Relaxed structures: In4AlP5

Biaxial strain was applied to In4AlP5 in the (100) plane. Positive strain is tensile. Indices refer to the conventional cell of the ordered crystal (Imm2). On the cubic axes of the simpler crystal in which Al and In aren't told apart, (100) is of the type {110}. The atoms and the rest of the lattice relaxed, so that the only stress is the imposed one.

In4AlP5 (Imm2), -0.8% biaxial strain in the (100) plane, relaxed in PBE (Quantum ESPRESSO):
{"group": "Imm2", "cell": {"a": 4.165, "b": 20.56, "c": 5.809}, "sites": [["Al", "2a", 0, 0, 0.9981], ["In", "4d", 0, 0.1973, 0.0027], ["In", "4d", 0, 0.404, 0.0002], ["P", "2b", 0, 0.5, 0.716], ["P", "4d", 0, 0.0934, 0.7582], ["P", "4d", 0, 0.3003, 0.7569]]}

In4AlP5 (Imm2), -1.6% biaxial strain in the (100) plane, relaxed in PBE (Quantum ESPRESSO):
{"group": "Imm2", "cell": {"a": 4.188, "b": 20.394, "c": 5.762}, "sites": [["Al", "2a", 0, 0, 0.9992], ["In", "4d", 0, 0.1973, 0.0039], ["In", "4d", 0, 0.404, 0.0014], ["P", "2b", 0, 0.5, 0.7144], ["P", "4d", 0, 0.0934, 0.757], ["P", "4d", 0, 0.3003, 0.7558]]}

In4AlP5 (Imm2), -2.4% biaxial strain in the (100) plane, relaxed in PBE (Quantum ESPRESSO):
{"group": "Imm2", "cell": {"a": 4.213, "b": 20.229, "c": 5.716}, "sites": [["Al", "2a", 0, 0, 0.0003], ["In", "4d", 0, 0.1973, 0.0054], ["In", "4d", 0, 0.4041, 0.0027], ["P", "2b", 0, 0.5, 0.7127], ["P", "4d", 0, 0.0934, 0.7558], ["P", "4d", 0, 0.3003, 0.7546]]}

In4AlP5 (Imm2), -2.4% biaxial strain in the (100) plane, other dimensions held, relaxed in PBE (Quantum ESPRESSO):
{"group": "Imm2", "cell": {"a": 4.143, "b": 20.229, "c": 5.716}, "sites": [["Al", "2a", 0, 0, 0.0001], ["In", "4d", 0, 0.1972, 0.9965], ["In", "4d", 0, 0.404, 0.9987], ["P", "2b", 0, 0.5, 0.2858], ["P", "4d", 0, 0.0933, 0.2429], ["P", "4d", 0, 0.3003, 0.2439]]}
